RbLiSe2 (P63/mmc)

This crystal was modelled from KLiS2 (P63/mmc; itself made from LiO by substitution) by replacing S by Se, then replacing K by Rb.

The geometry is from PBEsol (VASP, 520 eV cutoff) under symmetry constraints. Single-point runs followed with the hybrid HSE06@PBE (GPAW). Values from the machine-learned potential PET-OMat-S follow a separate relaxation.

Computing times, on virtual CPUs of a shared server
Method | k-points | One run
PBEsol (VASP) | 6×6×3 | not given
HSE06@PBE (GPAW) | 3×3×2 | 55 s on 2 CPUs
PET-OMat-S | n/a | under 1 s on 1 CPU
One run is the wall time to compute the 8-atom cell from scratch, at fixed geometry with those k-points, plus any analysis of its bands, orbitals and charges, which differs between methods.

A machine-learned potential finds that this structure, once disturbed, distorts and gains at least 183 meV per atom. In PBEsol, the conduction edge lies off the points of symmetry and was only roughly located, which at times puts the electron mass 10% or more off.

data_RbLiSe2
_symmetry_space_group_name_H-M 'P63/mmc'
_symmetry_Int_Tables_number 194
_cell_length_a 5.108
_cell_length_b 5.108
_cell_length_c 9.854
_cell_angle_alpha 90
_cell_angle_beta 90
_cell_angle_gamma 120
loop_
_atom_site_label
_atom_site_fract_x
_atom_site_fract_y
_atom_site_fract_z
Li1 0 0 0
Se1 0.6667 0.3333 0.1247
Rb1 0.3333 0.6667 0.25

Band gap (eV): PBEsol gives 0.88, HSE06@PBE gives 1.80
Formation energy (eV/atom): PBEsol gives −0.719, PET-OMat-S gives −0.717
Volume per atom (Å³): PBEsol gives 27.84, PET-OMat-S gives 29.93
Harmonic-mean electron mass (m_e): PBEsol gives 0.609

In PBEsol the gap is indirect; the valence edge is mainly Se p; the conduction edge is mainly Se p and Se s.

At 0 K, PET-OMat-S finds it unstable, with imaginary vibration at the zone centre (down to 126i cm⁻¹).